Relaxed structures: WCu5

The amount of Nb in WCu5 was varied, by putting it in place of one W atom in cells of 36 and 24 atoms. In each cell the atoms and the lattice relaxed.

Nb substituting for W in WCu5 (P6322), 16.7% Nb, relaxed in PBEsol (VASP):
{"group": "P321", "cell": {"a": 7.724, "c": 8.55}, "sites": [["Cu", "1b", 0, 0, 0.5], ["Cu", "2d", "1/3", "2/3", 0.4995], ["Cu", "3e", 0, 0.3354, 0], ["Cu", "3e", 0, 0.6643, 0], ["Cu", "3f", 0, 0.6656, 0.5], ["Cu", "6g", 0.1099, 0.884, 0.7481], ["Cu", "6g", 0.1101, 0.5565, 0.7496], ["Cu", "6g", 0.2199, 0.7774, 0.2494], ["Nb", "1a", 0, 0, 0], ["W", "2d", "1/3", "2/3", 0.0001], ["W", "3f", 0, 0.3331, 0.5]]}

Nb substituting for W in WCu5 (P6322), 25% Nb, relaxed in PBEsol (VASP):
{"group": "P312", "cell": {"a": 4.464, "c": 17.102}, "sites": [["Cu", "1a", 0, 0, 0], ["Cu", "1b", 0, 0, 0.5], ["Cu", "1e", "2/3", "1/3", 0], ["Cu", "1f", "2/3", "1/3", 0.5], ["Cu", "2g", 0, 0, 0.2514], ["Cu", "2h", "1/3", "2/3", 0.2496], ["Cu", "6l", 0.001, 0.3304, 0.6247], ["Cu", "6l", 0.3287, 0.0057, 0.1261], ["Nb", "1c", "1/3", "2/3", 0], ["W", "1d", "1/3", "2/3", 0.5], ["W", "2i", "2/3", "1/3", 0.251]]}

Nb substituting for W in WCu5 (P6322), 25% Nb, relaxed in r2SCAN (GPAW):
{"group": "P312", "cell": {"a": 4.49, "c": 17.213}, "sites": [["Cu", "1a", 0, 0, 0], ["Cu", "1b", 0, 0, 0.5], ["Cu", "1e", "2/3", "1/3", 0], ["Cu", "1f", "2/3", "1/3", 0.5], ["Cu", "2g", 0, 0, 0.2515], ["Cu", "2h", "1/3", "2/3", 0.2496], ["Cu", "6l", 0.001, 0.3304, 0.6247], ["Cu", "6l", 0.3285, 0.0061, 0.1262], ["Nb", "1c", "1/3", "2/3", 0], ["W", "1d", "1/3", "2/3", 0.5], ["W", "2i", "2/3", "1/3", 0.2511]]}
